Relaxed structures: SbTe

The amount of Ga in SbTe was varied, by putting it in place of one Sb atom (site 2 of 3) in cells of 36 and 12 atoms. In each cell the atoms and the lattice relaxed.

SbTe (P-3m1), relaxed in r2SCAN+D3(BJ) (VASP):
{"group": "P-3m1", "cell": {"a": 4.299, "c": 24.113}, "sites": [["Sb", "2c", 0, 0, 0.1296], ["Sb", "2d", "1/3", "2/3", 0.2923], ["Sb", "2d", "1/3", "2/3", 0.5318], ["Te", "2c", 0, 0, 0.3628], ["Te", "2d", "1/3", "2/3", 0.0597], ["Te", "2d", "1/3", "2/3", 0.7887]]}

SbTe (P-3m1), relaxed in LDA (GPAW):
{"group": "P-3m1", "cell": {"a": 4.259, "c": 23.019}, "sites": [["Sb", "2c", 0, 0, 0.1264], ["Sb", "2d", "1/3", "2/3", 0.2936], ["Sb", "2d", "1/3", "2/3", 0.5334], ["Te", "2c", 0, 0, 0.3672], ["Te", "2d", "1/3", "2/3", 0.0532], ["Te", "2d", "1/3", "2/3", 0.7897]]}

SbTe (P-3m1), relaxed in optPBE-vdW (VASP):
{"group": "P-3m1", "cell": {"a": 4.384, "c": 24.456}, "sites": [["Sb", "2c", 0, 0, 0.1283], ["Sb", "2d", "1/3", "2/3", 0.2917], ["Sb", "2d", "1/3", "2/3", 0.5319], ["Te", "2c", 0, 0, 0.362], ["Te", "2d", "1/3", "2/3", 0.0586], ["Te", "2d", "1/3", "2/3", 0.7896]]}

SbTe (P-3m1), relaxed in HSE06+D3(BJ) (VASP):
{"group": "P-3m1", "cell": {"a": 4.212, "c": 23.322}, "sites": [["Sb", "2c", 0, 0, 0.1281], ["Sb", "2d", "1/3", "2/3", 0.2936], ["Sb", "2d", "1/3", "2/3", 0.5329], ["Te", "2c", 0, 0, 0.3661], ["Te", "2d", "1/3", "2/3", 0.0561], ["Te", "2d", "1/3", "2/3", 0.7888]]}

Ga substituting for Sb (site 2 of 3) in SbTe (P-3m1), 5.56% Ga, relaxed in r2SCAN+D3(BJ) (VASP):
{"group": "P31m", "cell": {"a": 7.398, "c": 24.055}, "sites": [["Ga", "1a", 0, 0, 0.2926], ["Sb", "1a", 0, 0, 0.529], ["Sb", "2b", "1/3", "2/3", 0.2922], ["Sb", "2b", "1/3", "2/3", 0.5312], ["Sb", "3c", 0, 0.333, 0.7078], ["Sb", "3c", 0, 0.3357, 0.466], ["Sb", "3c", 0, 0.6654, 0.1313], ["Sb", "3c", 0, 0.6659, 0.8718], ["Te", "1a", 0, 0, 0.06], ["Te", "1a", 0, 0, 0.7895], ["Te", "2b", "1/3", "2/3", 0.06], ["Te", "2b", "1/3", "2/3", 0.7898], ["Te", "3c", 0, 0.3219, 0.2133], ["Te", "3c", 0, 0.3341, 0.9429], ["Te", "3c", 0, 0.6661, 0.6365], ["Te", "3c", 0, 0.6839, 0.358]]}

Ga substituting for Sb (site 2 of 3) in SbTe (P-3m1), 5.56% Ga, relaxed in rev-vdW-DF2 (VASP):
{"group": "P31m", "cell": {"a": 7.469, "c": 23.705}, "sites": [["Ga", "1a", 0, 0, 0.2951], ["Sb", "1a", 0, 0, 0.5298], ["Sb", "2b", "1/3", "2/3", 0.2929], ["Sb", "2b", "1/3", "2/3", 0.5318], ["Sb", "3c", 0, 0.3329, 0.7067], ["Sb", "3c", 0, 0.3351, 0.4644], ["Sb", "3c", 0, 0.6648, 0.1294], ["Sb", "3c", 0, 0.6659, 0.8739], ["Te", "1a", 0, 0, 0.0566], ["Te", "1a", 0, 0, 0.7901], ["Te", "2b", "1/3", "2/3", 0.0556], ["Te", "2b", "1/3", "2/3", 0.7901], ["Te", "3c", 0, 0.3227, 0.2127], ["Te", "3c", 0, 0.3342, 0.947], ["Te", "3c", 0, 0.6657, 0.6335], ["Te", "3c", 0, 0.68, 0.3617]]}

Ga substituting for Sb (site 2 of 3) in SbTe (P-3m1), 5.56% Ga, relaxed in optPBE-vdW (VASP):
{"group": "P31m", "cell": {"a": 7.544, "c": 24.442}, "sites": [["Ga", "1a", 0, 0, 0.2944], ["Sb", "1a", 0, 0, 0.5288], ["Sb", "2b", "1/3", "2/3", 0.2912], ["Sb", "2b", "1/3", "2/3", 0.5316], ["Sb", "3c", 0, 0.3328, 0.7083], ["Sb", "3c", 0, 0.3367, 0.4662], ["Sb", "3c", 0, 0.6647, 0.1298], ["Sb", "3c", 0, 0.6656, 0.8728], ["Te", "1a", 0, 0, 0.0589], ["Te", "1a", 0, 0, 0.79], ["Te", "2b", "1/3", "2/3", 0.0586], ["Te", "2b", "1/3", "2/3", 0.7904], ["Te", "3c", 0, 0.3239, 0.2118], ["Te", "3c", 0, 0.3342, 0.9436], ["Te", "3c", 0, 0.6663, 0.6373], ["Te", "3c", 0, 0.6801, 0.3581]]}

Ga substituting for Sb (site 2 of 3) in SbTe (P-3m1), 5.56% Ga, relaxed in HSE06+D3(BJ) (VASP):
{"group": "P31m", "cell": {"a": 7.247, "c": 23.3}, "sites": [["Ga", "1a", 0, 0, 0.293], ["Sb", "1a", 0, 0, 0.5304], ["Sb", "2b", "1/3", "2/3", 0.2943], ["Sb", "2b", "1/3", "2/3", 0.5312], ["Sb", "3c", 0, 0.333, 0.7061], ["Sb", "3c", 0, 0.3351, 0.4645], ["Sb", "3c", 0, 0.6647, 0.1306], ["Sb", "3c", 0, 0.6667, 0.8731], ["Te", "1a", 0, 0, 0.0573], ["Te", "1a", 0, 0, 0.7894], ["Te", "2b", "1/3", "2/3", 0.0567], ["Te", "2b", "1/3", "2/3", 0.7892], ["Te", "3c", 0, 0.3219, 0.2135], ["Te", "3c", 0, 0.3332, 0.9461], ["Te", "3c", 0, 0.6662, 0.6327], ["Te", "3c", 0, 0.6809, 0.3625]]}

Ga substituting for Sb (site 2 of 3) in SbTe (P-3m1), 5.56% Ga, relaxed in LDA (SIESTA):
{"group": "P31m", "cell": {"a": 7.378, "c": 23.088}, "sites": [["Ga", "1a", 0, 0, 0.2951], ["Sb", "1a", 0, 0, 0.5303], ["Sb", "2b", "1/3", "2/3", 0.294], ["Sb", "2b", "1/3", "2/3", 0.5318], ["Sb", "3c", 0, 0.3328, 0.7056], ["Sb", "3c", 0, 0.3343, 0.4631], ["Sb", "3c", 0, 0.6642, 0.1291], ["Sb", "3c", 0, 0.6661, 0.8749], ["Te", "1a", 0, 0, 0.0546], ["Te", "1a", 0, 0, 0.7903], ["Te", "2b", "1/3", "2/3", 0.0531], ["Te", "2b", "1/3", "2/3", 0.7901], ["Te", "3c", 0, 0.3215, 0.2134], ["Te", "3c", 0, 0.334, 0.9499], ["Te", "3c", 0, 0.6652, 0.6305], ["Te", "3c", 0, 0.6815, 0.364]]}

Ga substituting for Sb (site 2 of 3) in SbTe (P-3m1), 16.7% Ga, relaxed in r2SCAN+D3(BJ) (VASP):
12
Lattice="4.2258 0 0 -2.1129 3.6597 0 0 0 24.0689" pbc="T T T"
Te 0 2.44 1.587
Sb 0 0 3.308
Te 2.113 1.22 5.283
Ga 0 2.44 7.056
Te 0 0 8.406
Sb 2.113 1.22 11.065
Sb 0 2.44 12.621
Te 0 0 15.286
Sb 2.113 1.22 17.021
Te 0 2.44 19.014
Sb 0 0 21.02
Te 2.113 1.22 22.745

Ga substituting for Sb (site 2 of 3) in SbTe (P-3m1), 16.7% Ga, relaxed in rev-vdW-DF2 (VASP):
12
Lattice="4.2704 0 0 -2.1352 3.6983 0 0 0 23.6236" pbc="T T T"
Te 0 2.466 1.452
Sb 0 0 3.202
Te 2.135 1.233 5.186
Ga 0 2.466 6.965
Te 0 0 8.353
Sb 2.135 1.233 10.822
Sb 0 2.466 12.407
Te 0 0 14.909
Sb 2.135 1.233 16.664
Te 0 2.466 18.665
Sb 0 0 20.684
Te 2.135 1.233 22.431

Ga substituting for Sb (site 2 of 3) in SbTe (P-3m1), 16.7% Ga, relaxed in LDA (GPAW):
12
Lattice="4.1894 0 0 -2.0947 3.6281 0 0 0 22.8319" pbc="T T T"
Te 0 2.419 1.378
Sb 0 0 3.104
Te 2.095 1.209 5.049
Ga 0 2.419 6.741
Te 0 0 8.114
Sb 2.095 1.209 10.426
Sb 0 2.419 11.992
Te 0 0 14.342
Sb 2.095 1.209 16.073
Te 0 2.419 18.035
Sb 0 0 20.005
Te 2.095 1.209 21.733

Ga substituting for Sb (site 2 of 3) in SbTe (P-3m1), 16.7% Ga, relaxed in optPBE-vdW (VASP):
12
Lattice="4.3229 0 0 -2.1614 3.7437 0 0 0 24.2997" pbc="T T T"
Te 0 2.496 1.566
Sb 0 0 3.304
Te 2.161 1.248 5.308
Ga 0 2.496 7.144
Te 0 0 8.522
Sb 2.161 1.248 11.182
Sb 0 2.496 12.754
Te 0 0 15.429
Sb 2.161 1.248 17.178
Te 0 2.496 19.197
Sb 0 0 21.237
Te 2.161 1.248 22.978

Ga substituting for Sb (site 2 of 3) in SbTe (P-3m1), 16.7% Ga, relaxed in HSE06+D3(BJ) (VASP):
12
Lattice="4.1636 0 0 -2.0818 3.6058 0 0 0 22.8985" pbc="T T T"
Te 0 2.404 1.396
Sb 0 0 3.115
Te 2.082 1.202 5.033
Ga 0 2.404 6.781
Te 0 0 8.129
Sb 2.082 1.202 10.494
Sb 0 2.404 12.045
Te 0 0 14.402
Sb 2.082 1.202 16.114
Te 0 2.404 18.078
Sb 0 0 20.047
Te 2.082 1.202 21.757
